Relaxed structures: Mg5Se2Te3

One point defect at a time was put into Mg5Se2Te3: Mg vacancy (site 3 of 3); Te vacancy (site 2 of 2). The perfect cell has 40 atoms. Its lattice was held, and the atoms relaxed.

A neutral Mg vacancy (site 3 of 3) in Mg5Se2Te3 (C2/m), 40-atom cell, spin-polarized, relaxed in r2SCAN (VASP):
{"group": "C2/m", "cell": {"a": 18.197, "b": 11.555, "c": 12.842, "beta": 134.8}, "sites": [["Mg", "2d", 0, 0.5, 0.5], ["Mg", "4g", 0, 0.2515, 0], ["Mg", "4i", 0.1149, 0.5, 0.3211], ["Mg", "4i", 0.1206, 0, 0.3353], ["Mg", "4i", 0.2078, 0, 0.1186], ["Mg", "4i", 0.2086, 0.5, 0.1186], ["Mg", "8j", 0.1149, 0.2475, 0.8174], ["Mg", "8j", 0.2034, 0.2407, 0.6156], ["Se", "4i", 0.2009, 0.5, 0.6027], ["Se", "4i", 0.2102, 0, 0.6098], ["Se", "8j", 0.2003, 0.2514, 0.1011], ["Te", "2a", 0, 0, 0], ["Te", "2b", 0, 0.5, 0], ["Te", "4h", 0, 0.2514, 0.5], ["Te", "4i", 0.0973, 0, 0.8075], ["Te", "4i", 0.0999, 0.5, 0.8056], ["Te", "8j", 0.1007, 0.248, 0.3024]]}

A neutral Mg vacancy (site 3 of 3) in Mg5Se2Te3 (C2/m), 40-atom cell, spin-polarized, relaxed in PBE (VASP):
{"group": "C2/m", "cell": {"a": 18.295, "b": 11.619, "c": 12.914, "beta": 134.79}, "sites": [["Mg", "2d", 0, 0.5, 0.5], ["Mg", "4g", 0, 0.2512, 0], ["Mg", "4i", 0.116, 0.5, 0.3218], ["Mg", "4i", 0.1199, 0, 0.3327], ["Mg", "4i", 0.2069, 0, 0.1162], ["Mg", "4i", 0.2092, 0.5, 0.1197], ["Mg", "8j", 0.1156, 0.2475, 0.8175], ["Mg", "8j", 0.204, 0.2419, 0.616], ["Se", "4i", 0.2012, 0.5, 0.6037], ["Se", "4i", 0.209, 0, 0.6081], ["Se", "8j", 0.1996, 0.2514, 0.1006], ["Te", "2a", 0, 0, 0], ["Te", "2b", 0, 0.5, 0], ["Te", "4h", 0, 0.2526, 0.5], ["Te", "4i", 0.0979, 0, 0.8075], ["Te", "4i", 0.0993, 0.5, 0.8062], ["Te", "8j", 0.1001, 0.2481, 0.3026]]}

A neutral Te vacancy (site 2 of 2) in Mg5Se2Te3 (C2/m), 40-atom cell, spin-polarized, relaxed in r2SCAN (VASP):
39
Lattice="-6.41 5.7776 6.4573 6.41 5.7776 -6.4573 -6.4317 5.7776 -6.455" pbc="T T T"
Mg -1.231 11.555 -10.16
Mg 1.15 8.669 -9.12
Mg -2.625 8.708 -7.947
Te 6.401 5.778 -6.457
Te -0.026 8.702 -6.476
Te -6.35 11.555 -6.453
Mg -0.051 11.555 -6.523
Mg -0.044 5.778 -6.437
Te -3.806 8.72 -5.198
Te -3.806 14.39 -5.198
Te 2.582 5.778 -5.1
Mg -3.808 5.778 -5.004
Mg 2.659 8.671 -4.964
Mg -3.833 11.555 -4.831
Se -1.318 5.778 -3.883
Se -1.268 11.555 -3.903
Se -7.694 8.619 -3.838
Mg -1.144 8.664 -3.81
Mg -7.589 11.555 -3.803
Se -7.694 14.491 -3.838
Mg 1.062 5.778 -2.69
Mg -5.26 8.664 -2.662
Se 1.302 2.965 -2.585
Se -5.173 5.778 -2.613
Se 1.302 8.59 -2.585
Se -5.18 11.555 -2.534
Mg -2.668 5.778 -1.491
Mg -9.035 8.624 -1.489
Mg -2.626 11.555 -1.482
Te -2.592 2.89 -1.31
Te -2.592 8.665 -1.31
Te -9.032 11.555 -1.307
Mg 0.015 2.881 -0.024
Te -6.436 8.631 -0.019
Mg 0.015 8.674 -0.024
Te -3.814 5.778 1.302
Mg -3.751 8.661 1.494
Mg -7.554 8.669 2.647
Mg -5.255 5.778 3.817

A neutral Te vacancy (site 2 of 2) in Mg5Se2Te3 (C2/m), 40-atom cell, spin-polarized, relaxed in PBE (VASP):
39
Lattice="-6.4451 5.8095 6.4916 6.4451 5.8095 -6.4916 -6.4692 5.8095 -6.4916" pbc="T T T"
Mg -1.225 11.619 -10.254
Mg 1.155 8.719 -9.175
Mg -2.648 8.738 -8
Mg -0.047 5.81 -6.464
Te -0.038 8.759 -6.517
Te -6.381 11.619 -6.487
Te -3.825 8.77 -5.233
Te -3.825 14.468 -5.233
Te 2.596 5.809 -5.128
Mg -3.84 5.81 -5.022
Mg 2.659 8.716 -4.99
Mg -3.865 11.619 -4.846
Se -1.331 5.81 -3.912
Se -7.74 8.653 -3.867
Se -1.271 11.619 -3.936
Se -7.74 14.585 -3.867
Mg -1.157 8.712 -3.827
Mg -7.618 11.619 -3.816
Mg 1.062 5.81 -2.709
Mg -5.29 8.709 -2.683
Se 1.304 2.986 -2.597
Se -5.213 5.81 -2.617
Se 1.304 8.633 -2.597
Se -5.214 11.619 -2.532
Mg -2.67 5.81 -1.504
Mg -9.093 8.691 -1.508
Mg -2.633 11.619 -1.497
Te -2.617 2.906 -1.313
Te -2.617 8.713 -1.313
Te -9.086 11.619 -1.312
Mg 0.007 2.899 -0.019
Mg -6.436 5.81 -0.025
Te -6.483 8.669 -0.025
Mg 0.007 8.72 -0.019
Te -0.004 11.619 -0.012
Te -3.804 5.81 1.316
Mg -3.786 8.713 1.502
Mg -7.602 8.717 2.664
Mg -5.283 5.81 3.829
